Orthorhombic RuCoNi2Al4 from first principles

This crystal was derived from RhCoNi2Al4 (Amm2; itself made from NiAl by substitution) by replacing Rh by Ru.

Structure relaxed by PBEsol in the program VASP. Also run on that structure: r2SCAN (VASP) and OFR2 (VASP). Relaxed separately: the machine-learned potential PET-OMat-S.

Computing times, on virtual CPUs of a shared Intel Xeon server
Method | k-points | One run
PBEsol (VASP) | 13×7×7 | not given
r2SCAN (VASP) | 13×7×7 | not given
OFR2 (VASP) | 13×7×7 | not given
PET-OMat-S | n/a | under 1 s on 1 CPU
PBEsol+DMFT (w2dynamics) | 12×6×6 | 13 min on 16 CPUs
One run is the wall time to compute the 8-atom cell from scratch, at fixed geometry with those k-points, plus any analysis of its bands, orbitals and charges, which differs between methods. DMFT's k-points and times are for primitive cells, which can have fewer atoms, and one run covers its bands and all the iterations of its loop.

OFR2 is an orbital-free form of r2SCAN, made for metals, which takes the density's Laplacian in place of the kinetic energy density. The density of states is a broadened average over interpolated bands, and can be 20% or more from the value at the Fermi level itself. The spins were started parallel, and another order may lie lower.

The crystal is orthorhombic (Amm2). Its primitive cell in fractional coordinates:
a, b, c = 2.964, 6.369, 6.369 Å; α, β, γ = 53.11°, 90°, 90°
Al 0.5 0.1319 0.6234
Al 0.5 0.6234 0.1319
Al 0.5 0.374 0.8705
Al 0.5 0.8705 0.374
Co 0 0.4969 0.4969
Ni 0 0.0029 0.0029
Ni 0 0.2487 0.2487
Ru 0 0.7516 0.7516

At 0 K, PET-OMat-S finds no imaginary vibration in a supercell of 16 atoms.

Formation energy (eV/atom): PBEsol gives −0.669, PET-OMat-S gives −0.659
Spin moment per atom (μB): PBEsol gives 0.05, r2SCAN gives 0.12, OFR2 gives 0.10
Volume per atom (Å³): PBEsol gives 12.02, PET-OMat-S gives 12.34
Bulk modulus (GPa): PET-OMat-S gives 170
Density of states at E_F (states/eV per atom): PBEsol gives 0.48, r2SCAN gives 0.30, OFR2 gives 0.38

It has no band gap in PBEsol, and the states at the Fermi level are mainly Co d and Ni d. Dynamical mean-field theory (PBEsol+DMFT in w2dynamics; U = 7.3 eV and J = 0.88 eV on Co d; U = 8.5 eV and J = 0.93 eV on Ni d; U = 4.7 eV and J = 0.62 eV on Ru d) describes the paramagnet at 600 K. Such results depend on U and J. The paramagnet is a Fermi liquid. It has a mass enhancement of 1.3 and no large unscreened d moment.